Relaxed structures: HfSiC2

One point defect at a time was put into strained HfSiC2: Hf-on-Si antisite; C interstitial. The perfect cell has 28 atoms. Its lattice was held, and the atoms relaxed.

HfSiC2 (R3m), under +2.25% of biaxial strain in the (0001) plane (on the ordered crystal's own axes), relaxed in PBE (Quantum ESPRESSO):
{"group": "R3m", "cell": {"a": 3.384, "c": 16.644}, "sites": [["C", "3a", 0, 0, 0.0082], ["C", "3a", 0, 0, 0.4904], ["Hf", "3a", 0, 0, 0.8747], ["Si", "3a", 0, 0, 0.3766]]}

A neutral Hf-on-Si antisite in HfSiC2 (R3m), under +2.25% of biaxial strain in the (0001) plane (on the ordered crystal's own axes), 28-atom cell, relaxed in PBE (Quantum ESPRESSO):
{"group": "R3", "cell": {"a": 8.954, "c": 16.644}, "sites": [["C", "3a", 0, 0, 0.1332], ["C", "3a", 0, 0, 0.6426], ["C", "9b", 0.0478, 0.2362, 0.3202], ["C", "9b", 0.0532, 0.2635, 0.8042], ["C", "9b", 0.1388, 0.7086, 0.1337], ["C", "9b", 0.1425, 0.7149, 0.6521], ["Hf", "3a", 0, 0, 0.267], ["Hf", "3a", 0, 0, 0.769], ["Hf", "9b", 0.0485, 0.241, 0.9363], ["Hf", "9b", 0.1409, 0.7157, 0.2664], ["Si", "9b", 0.0401, 0.2322, 0.4337], ["Si", "9b", 0.1464, 0.7127, 0.7661]]}

A neutral C interstitial in HfSiC2 (R3m), under +2.25% of biaxial strain in the (0001) plane (on the ordered crystal's own axes), 28-atom cell, relaxed in PBE (Quantum ESPRESSO):
29
Lattice="-1.6922 -4.885 5.548 3.3845 -3.908 -5.548 5.0767 0.977 5.548" pbc="T T T"
Hf 3.338 -3.897 -3.481
Si 1.87 -4.925 -0.757
Si 5.045 -4.829 -0.762
Si 3.363 -1.976 -0.684
C 3.433 -5.864 -0.135
C 1.679 -3.016 -0.143
C 5.076 -2.928 -0.11
Hf 3.341 -5.888 2.108
Hf 5.029 -3.006 2.118
Hf 1.612 -2.908 2.055
C 5.061 -6.868 2.94
C 6.754 -3.96 2.939
C 3.259 -3.914 2.906
C 1.669 -0.939 2.891
C 1.725 -6.884 3.009
C -0.051 -3.875 2.961
C 5.031 -1.082 2.955
Si 2.977 -3.725 4.742
Si 5.137 -7.039 4.796
Si -0.085 -3.929 4.827
Si 5.034 -1.056 4.819
C 1.505 -4.875 5.394
C 3.252 -1.874 5.366
C 5.058 0.854 5.389
C 5.469 -5.189 5.582
C 4.302 -4.486 5.733
Hf 1.708 -4.904 7.601
Hf 3.354 -2.008 7.589
Hf 5.056 -4.916 7.81
